Relaxed structures: LaCoC2

Films of LaCoC2 with (010) faces were cut to different thicknesses. Each has the bulk's composition, and bare surfaces. The in-plane lattice was held at the bulk's, and all atoms relaxed.

The (010) surface of LaCoC2 (Cc), 5.4 Å film, relaxed in r2SCAN:
16
Lattice="7.4014 -0.0249 0 -1.1467 5.341 0 0 0 17.6463" pbc="T T F"
C 1.109 4.374 6.868
La 3.072 2.726 7.058
C 2.059 5.283 7.105
Co 4.994 0.234 7.492
La 6.788 2.661 7.787
Co 1.312 0.359 7.878
C 5.729 5.207 7.938
C 4.843 4.375 8.569
C 1.716 1.717 9.077
C 2.601 2.549 9.709
Co 4.44 3.017 9.768
La 3.661 0.003 9.859
Co 0.72 2.917 10.154
C 6.333 2.6 10.542
La 7.346 0.043 10.588
C 5.383 1.691 10.778

The (010) surface of LaCoC2 (Cc), 5.4 Å film, relaxed in PBEsol:
16
Lattice="7.3441 -0.0016 0 -1.1212 5.2883 0 0 0 17.6463" pbc="T T F"
C 1.122 4.324 6.877
La 3.057 2.72 7.104
C 2.058 5.254 7.145
Co 4.948 0.29 7.55
La 6.741 2.653 7.769
Co 1.304 0.342 7.883
C 5.704 5.171 7.934
C 4.819 4.326 8.559
C 1.707 1.683 9.087
C 2.593 2.528 9.712
Co 4.416 2.985 9.763
La 3.63 0.009 9.877
Co 0.716 2.935 10.096
La 7.29 0.075 10.543
C 6.29 2.609 10.501
C 5.354 1.679 10.77

The (010) surface of LaCoC2 (Cc), 5.4 Å film, relaxed in r2SCAN+rVV10:
16
Lattice="7.3876 -0.0217 0 -1.1423 5.3242 0 0 0 17.6463" pbc="T T F"
C 1.11 4.359 6.866
La 3.072 2.72 7.06
C 2.056 5.27 7.112
Co 4.983 0.243 7.501
La 6.774 2.652 7.78
Co 1.311 0.355 7.879
C 5.721 5.194 7.939
C 4.835 4.362 8.57
C 1.712 1.711 9.076
C 2.598 2.543 9.708
Co 4.433 3.007 9.767
La 3.652 0.001 9.866
Co 0.718 2.916 10.145
C 6.321 2.597 10.534
La 7.337 0.047 10.587
C 5.375 1.686 10.78

The (010) surface of LaCoC2 (Cc), 8.1 Å film, relaxed in r2SCAN:
24
Lattice="7.4014 -0.0249 0 -1.1467 5.341 0 0 0 20.3487" pbc="T T F"
C 1.116 4.364 6.925
C 2.073 5.292 7.033
La 3.067 2.705 7.07
Co 5.046 0.192 7.361
La 6.812 2.64 7.817
Co 1.321 0.397 7.857
C 5.742 5.187 7.917
C 4.852 4.308 8.478
C 1.595 1.84 9.147
La 3.658 0.025 9.735
C 2.566 2.586 9.763
Co 4.457 2.965 9.803
Co 0.757 2.977 10.546
La 7.359 0.012 10.614
C 6.267 2.573 10.586
C 5.296 1.828 11.202
C 1.151 4.321 11.871
C 2.041 5.2 12.431
Co 5.021 0.385 12.492
La 3.111 2.652 12.532
Co 1.345 0.205 12.988
La 6.768 2.693 13.279
C 5.774 5.28 13.316
C 4.817 4.351 13.423

The (010) surface of LaCoC2 (Cc), 8.1 Å film, relaxed in PBEsol:
24
Lattice="7.3441 -0.0016 0 -1.1212 5.2883 0 0 0 20.3487" pbc="T T F"
C 1.128 4.314 6.951
La 3.065 2.7 7.115
C 2.074 5.263 7.079
Co 5.002 0.245 7.428
La 6.769 2.636 7.83
Co 1.311 0.39 7.871
C 5.719 5.154 7.931
C 4.829 4.263 8.489
C 1.584 1.824 9.143
La 3.613 0.032 9.758
C 2.557 2.568 9.774
Co 4.429 2.944 9.808
Co 0.757 2.944 10.54
La 7.285 0.031 10.591
C 6.229 2.567 10.575
C 5.256 1.823 11.205
C 1.157 4.264 11.86
C 2.047 5.155 12.417
Co 4.983 0.389 12.478
La 3.097 2.637 12.519
Co 1.33 0.246 12.92
La 6.737 2.699 13.233
C 5.746 5.263 13.27
C 4.8 4.313 13.397

The (010) surface of LaCoC2 (Cc), 8.1 Å film, relaxed in r2SCAN+rVV10:
24
Lattice="7.3876 -0.0217 0 -1.1423 5.3242 0 0 0 20.3487" pbc="T T F"
C 1.116 4.348 6.927
C 2.071 5.28 7.039
La 3.068 2.698 7.073
Co 5.038 0.202 7.368
La 6.798 2.633 7.818
Co 1.319 0.394 7.861
C 5.734 5.174 7.922
C 4.842 4.297 8.483
C 1.592 1.834 9.147
La 3.65 0.025 9.738
C 2.563 2.579 9.766
Co 4.449 2.957 9.806
Co 0.755 2.968 10.543
La 7.344 0.015 10.611
C 6.256 2.569 10.583
C 5.286 1.823 11.201
C 1.148 4.307 11.865
C 2.04 5.184 12.426
Co 5.013 0.383 12.487
La 3.105 2.643 12.531
Co 1.344 0.213 12.981
La 6.762 2.687 13.276
C 5.765 5.269 13.31
C 4.81 4.337 13.422

The (010) surface of LaCoC2 (Cc), 10.8 Å film, relaxed in r2SCAN:
32
Lattice="7.4014 -0.0249 0 -1.1467 5.341 0 0 0 23.051" pbc="T T F"
C 1.124 4.36 6.911
C 2.082 5.287 7.029
La 3.073 2.699 7.053
Co 5.051 0.197 7.351
Co 1.33 0.391 7.847
La 6.815 2.636 7.786
C 5.748 5.192 7.893
C 4.866 4.313 8.46
C 1.595 1.838 9.132
La 3.665 0.01 9.733
C 2.57 2.588 9.733
Co 4.478 2.95 9.755
Co 0.752 2.992 10.517
La 7.382 -0.003 10.591
C 6.263 2.553 10.571
C 5.312 1.753 11.137
C 1.038 4.436 11.914
Co 5.026 0.309 12.534
La 3.108 2.68 12.46
C 1.989 5.236 12.48
Co 1.351 0.292 13.296
La 6.792 2.668 13.318
C 5.697 5.247 13.318
C 4.722 4.496 13.919
C 1.739 1.654 14.591
C 2.621 2.534 15.158
Co 4.457 3.049 15.204
La 2.541 5.319 15.265
Co 0.777 2.88 15.7
La 7.347 0.016 15.998
C 6.356 2.604 16.022
C 5.398 1.677 16.14

The (010) surface of LaCoC2 (Cc), 10.8 Å film, relaxed in PBEsol:
32
Lattice="7.3441 -0.0016 0 -1.1212 5.2883 0 0 0 23.051" pbc="T T F"
C 1.137 4.312 6.952
La 3.073 2.696 7.112
C 2.084 5.26 7.09
Co 5.01 0.25 7.432
La 6.773 2.634 7.814
Co 1.322 0.386 7.877
C 5.728 5.158 7.925
C 4.844 4.269 8.488
C 1.585 1.824 9.144
La 3.625 0.02 9.768
C 2.562 2.572 9.757
Co 4.45 2.928 9.779
Co 0.749 2.968 10.523
La 7.313 0.02 10.588
C 6.224 2.547 10.575
C 5.271 1.741 11.153
C 1.038 4.386 11.898
Co 4.981 0.323 12.528
La 3.08 2.665 12.463
C 1.991 5.192 12.476
Co 1.339 0.285 13.272
La 6.736 2.663 13.283
C 5.673 5.215 13.294
C 4.697 4.467 13.907
C 1.733 1.626 14.563
C 2.617 2.515 15.126
Co 4.433 3.03 15.174
La 2.54 5.279 15.237
Co 0.777 2.895 15.619
La 7.306 0.051 15.939
C 6.316 2.615 15.961
C 5.37 1.667 16.099

The (010) surface of LaCoC2 (Cc), 10.8 Å film, relaxed in r2SCAN+rVV10:
32
Lattice="7.3876 -0.0217 0 -1.1423 5.3242 0 0 0 23.051" pbc="T T F"
C 1.124 4.345 6.918
C 2.08 5.275 7.04
La 3.074 2.692 7.06
Co 5.042 0.207 7.363
La 6.802 2.629 7.791
Co 1.329 0.389 7.856
C 5.741 5.178 7.902
C 4.857 4.301 8.469
C 1.592 1.832 9.137
La 3.656 0.011 9.74
C 2.566 2.582 9.739
Co 4.471 2.942 9.762
Co 0.751 2.983 10.519
La 7.367 0.001 10.593
C 6.253 2.549 10.573
C 5.301 1.748 11.14
C 1.036 4.421 11.911
Co 5.016 0.31 12.532
La 3.102 2.674 12.458
C 1.988 5.222 12.478
Co 1.348 0.291 13.289
La 6.779 2.662 13.311
C 5.689 5.233 13.312
C 4.715 4.483 13.914
C 1.734 1.649 14.582
C 2.618 2.527 15.149
Co 4.451 3.04 15.195
La 2.537 5.302 15.26
Co 0.777 2.88 15.688
La 7.339 0.019 15.991
C 6.345 2.602 16.011
C 5.389 1.672 16.133

The (010) surface of LaCoC2 (Cc), 13.5 Å film, relaxed in r2SCAN:
40
Lattice="7.4014 -0.0249 0 -1.1467 5.341 0 0 0 25.7534" pbc="T T F"
C 1.127 4.357 6.898
La 3.078 2.695 7.04
C 2.085 5.284 7.013
Co 5.054 0.195 7.331
Co 1.335 0.388 7.834
La 6.82 2.633 7.773
C 5.751 5.19 7.874
C 4.869 4.31 8.44
C 1.6 1.837 9.12
La 3.67 0.009 9.717
C 2.575 2.587 9.723
Co 4.481 2.951 9.739
Co 0.761 2.988 10.508
La 7.382 -0.007 10.566
C 6.27 2.557 10.555
C 5.32 1.76 11.124
C 1.036 4.435 11.903
C 1.989 5.244 12.45
Co 5.044 0.301 12.488
La 3.111 2.668 12.456
Co 1.344 0.313 13.265
La 6.811 2.655 13.297
C 5.69 5.231 13.304
C 4.737 4.422 13.85
C 1.62 1.773 14.63
La 3.682 0.005 15.187
C 2.569 2.569 15.199
Co 4.462 2.976 15.245
La 7.371 -0.003 16.037
C 6.275 2.574 16.03
Co 0.78 2.963 16.014
C 5.3 1.825 16.633
C 1.168 4.322 17.313
Co 5.036 0.375 17.919
C 2.05 5.202 17.879
La 3.119 2.645 17.98
Co 1.354 0.207 18.422
La 6.778 2.683 18.714
C 5.786 5.272 18.741
C 4.828 4.344 18.856

The (010) surface of LaCoC2 (Cc), 13.5 Å film, relaxed in PBEsol:
40
Lattice="7.3441 -0.0016 0 -1.1212 5.2883 0 0 0 25.7534" pbc="T T F"
C 1.142 4.31 6.953
La 3.079 2.693 7.113
C 2.089 5.258 7.087
Co 5.015 0.248 7.426
La 6.779 2.632 7.817
Co 1.327 0.384 7.879
C 5.732 5.158 7.921
C 4.848 4.267 8.484
C 1.591 1.823 9.147
La 3.632 0.02 9.765
C 2.568 2.571 9.762
Co 4.454 2.93 9.778
Co 0.759 2.966 10.529
La 7.315 0.017 10.579
C 6.231 2.551 10.575
C 5.281 1.749 11.156
C 1.037 4.385 11.903
Co 5 0.312 12.499
La 3.086 2.653 12.471
C 1.991 5.2 12.46
Co 1.327 0.313 13.254
La 6.758 2.653 13.283
C 5.663 5.199 13.294
C 4.709 4.384 13.85
C 1.609 1.75 14.598
La 3.643 0.017 15.175
C 2.559 2.552 15.178
Co 4.431 2.965 15.224
La 7.304 0.019 15.989
C 6.24 2.571 15.992
Co 0.782 2.931 15.975
C 5.263 1.822 16.606
C 1.176 4.268 17.269
C 2.06 5.159 17.833
Co 4.999 0.383 17.875
La 3.107 2.633 17.937
Co 1.343 0.249 18.328
La 6.751 2.692 18.64
C 5.761 5.257 18.666
C 4.814 4.309 18.8

The (010) surface of LaCoC2 (Cc), 13.5 Å film, relaxed in r2SCAN+rVV10:
40
Lattice="7.3876 -0.0217 0 -1.1423 5.3242 0 0 0 25.7534" pbc="T T F"
C 1.129 4.342 6.909
C 2.084 5.272 7.027
La 3.079 2.688 7.052
Co 5.046 0.205 7.347
Co 1.334 0.385 7.848
La 6.808 2.626 7.783
C 5.744 5.177 7.887
C 4.86 4.298 8.454
C 1.597 1.831 9.129
La 3.662 0.01 9.728
C 2.571 2.58 9.734
Co 4.473 2.943 9.751
Co 0.76 2.98 10.515
La 7.368 -0.003 10.573
C 6.259 2.552 10.56
C 5.31 1.755 11.131
C 1.035 4.419 11.905
Co 5.035 0.301 12.49
La 3.104 2.661 12.458
C 1.988 5.229 12.452
Co 1.341 0.312 13.263
La 6.798 2.65 13.295
C 5.681 5.218 13.301
C 4.728 4.408 13.849
C 1.616 1.766 14.623
La 3.674 0.008 15.181
C 2.565 2.563 15.193
Co 4.454 2.969 15.238
La 7.356 -0.001 16.025
C 6.265 2.57 16.019
Co 0.779 2.954 16.002
C 5.291 1.82 16.624
C 1.166 4.309 17.299
Co 5.028 0.374 17.906
C 2.05 5.188 17.866
La 3.114 2.637 17.97
Co 1.353 0.216 18.406
La 6.773 2.677 18.701
C 5.778 5.261 18.726
C 4.822 4.331 18.845
